Relaxed structures: NiAs2

Films of NiAs2 with (001) faces were cut to different thicknesses. Each has the bulk's composition, and bare surfaces. The in-plane lattice was held at the bulk's, and all atoms relaxed.

The (001) surface of NiAs2 (Pnnm), 3.6 Å film, relaxed in r2SCAN (VASP):
6
Lattice="4.7485 0 0 0 5.7695 0 0 0 14.7868" pbc="T T F"
As 3.088 0.946 6.302
As 1.661 4.823 6.302
Ni 2.374 2.885 7.242
Ni 0 0 7.545
As 0.714 1.939 8.484
As 4.035 3.831 8.484

The (001) surface of NiAs2 (Pnnm), 3.6 Å film, relaxed in PBEsol (VASP):
6
Lattice="4.7058 0 0 0 5.7532 0 0 0 14.7868" pbc="T T F"
As 3.069 0.957 6.319
As 1.637 4.796 6.319
Ni 2.353 2.877 7.237
Ni 0 0 7.55
As 0.716 1.919 8.468
As 3.99 3.834 8.468

The (001) surface of NiAs2 (Pnnm), 5.4 Å film, relaxed in r2SCAN (VASP):
9
Lattice="4.7485 0 0 0 5.7695 0 0 0 16.5735" pbc="T T F"
As 3.271 0.79 6.539
As 1.478 4.98 6.539
Ni 2.374 2.885 6.755
Ni 0 0 8.287
As 0.938 2.082 8.287
As 3.811 3.688 8.287
Ni 2.374 2.885 9.819
As 3.271 0.79 10.034
As 1.478 4.98 10.034

The (001) surface of NiAs2 (Pnnm), 5.4 Å film, relaxed in PBEsol (VASP):
9
Lattice="4.7058 0 0 0 5.7532 0 0 0 16.5735" pbc="T T F"
As 3.261 0.795 6.56
As 1.445 4.958 6.56
Ni 2.353 2.877 6.732
Ni 0 0 8.287
As 0.948 2.065 8.287
As 3.758 3.688 8.287
Ni 2.353 2.877 9.841
As 3.261 0.795 10.014
As 1.445 4.958 10.014

The (001) surface of NiAs2 (Pnnm), 7.1 Å film, relaxed in r2SCAN (VASP):
12
Lattice="4.7485 0 0 0 5.7695 0 0 0 18.3603" pbc="T T F"
As 3.265 0.806 6.555
As 1.484 4.963 6.555
Ni 2.374 2.885 6.753
Ni 0 0 8.258
As 0.966 2.121 8.334
As 3.782 3.649 8.334
As 3.341 0.764 10.026
As 1.408 5.006 10.026
Ni 2.374 2.885 10.102
Ni 0 0 11.607
As 0.891 2.078 11.805
As 3.858 3.691 11.805

The (001) surface of NiAs2 (Pnnm), 7.1 Å film, relaxed in PBEsol (VASP):
12
Lattice="4.7058 0 0 0 5.7532 0 0 0 18.3603" pbc="T T F"
As 3.254 0.812 6.584
As 1.451 4.941 6.584
Ni 2.353 2.877 6.726
Ni 0 0 8.271
As 0.974 2.104 8.331
As 3.732 3.649 8.331
As 3.327 0.773 10.03
As 1.379 4.98 10.03
Ni 2.353 2.877 10.089
Ni 0 0 11.634
As 0.901 2.065 11.777
As 3.804 3.689 11.777

The (001) surface of NiAs2 (Pnnm), 8.9 Å film, relaxed in r2SCAN (VASP):
15
Lattice="4.7485 0 0 0 5.7695 0 0 0 20.147" pbc="T T F"
As 3.265 0.806 6.574
As 1.483 4.964 6.574
Ni 2.374 2.885 6.786
Ni 0 0 8.297
As 0.964 2.092 8.336
As 3.785 3.678 8.336
As 3.342 0.727 10.074
Ni 2.374 2.885 10.074
As 1.407 5.043 10.074
Ni 0 0 11.85
As 0.964 2.092 11.811
As 3.785 3.678 11.811
Ni 2.374 2.885 13.361
As 3.265 0.806 13.573
As 1.483 4.964 13.573

The (001) surface of NiAs2 (Pnnm), 8.9 Å film, relaxed in PBEsol (VASP):
15
Lattice="4.7058 0 0 0 5.7532 0 0 0 20.147" pbc="T T F"
As 3.255 0.809 6.601
As 1.451 4.944 6.601
Ni 2.353 2.877 6.773
Ni 0 0 8.309
As 0.967 2.076 8.342
As 3.739 3.677 8.342
As 3.323 0.739 10.074
Ni 2.353 2.877 10.074
As 1.383 5.014 10.074
Ni 0 0 11.839
As 0.967 2.076 11.805
As 3.739 3.677 11.805
Ni 2.353 2.877 13.374
As 3.255 0.809 13.546
As 1.451 4.944 13.546
